Relaxed structures: TeO2

In TeO2, every Te atom was replaced by Si, S or Se. Each began in the structure of TeO2, and the atoms and the lattice relaxed within its symmetry.

TeO2 (P41212), relaxed in r2SCAN+D3(BJ) (VASP):
{"group": "P4_12_12", "cell": {"a": 4.787, "c": 7.605}, "sites": [["O", "8b", 0.138, 0.2584, 0.1858], ["Te", "4a", 0.0235, 0.0235, 0]]}

SO2 (P41212), relaxed in PBEsol (VASP) (doubtful):
{"group": "P4_12_12", "cell": {"a": 5.766, "c": 7.185}, "sites": [["O", "8b", 0.1473, 0.2267, 0.1656], ["S", "4a", 0.0925, 0.0925, 0]]}

SO2 (P41212), relaxed in r2SCAN+D3(BJ) (VASP):
{"group": "P4_12_12", "cell": {"a": 5.67, "c": 7.161}, "sites": [["O", "8b", 0.1382, 0.2161, 0.1649], ["S", "4a", 0.0818, 0.0818, 0]]}

SeO2 (P41212), unstable to distortion according to a learned potential, relaxed in r2SCAN+D3(BJ) (VASP):
{"group": "P4_12_12", "cell": {"a": 4.841, "c": 7.098}, "sites": [["O", "8b", 0.1429, 0.2533, 0.1858], ["Se", "4a", 0.0554, 0.0554, 0]]}

SeO2 (P41212), unstable to distortion according to a learned potential, relaxed in optB88-vdW (CP2K):
{"group": "P4_12_12", "cell": {"a": 4.988, "c": 7.07}, "sites": [["O", "8b", 0.1463, 0.248, 0.1903], ["Se", "4a", 0.0572, 0.0572, 0]]}
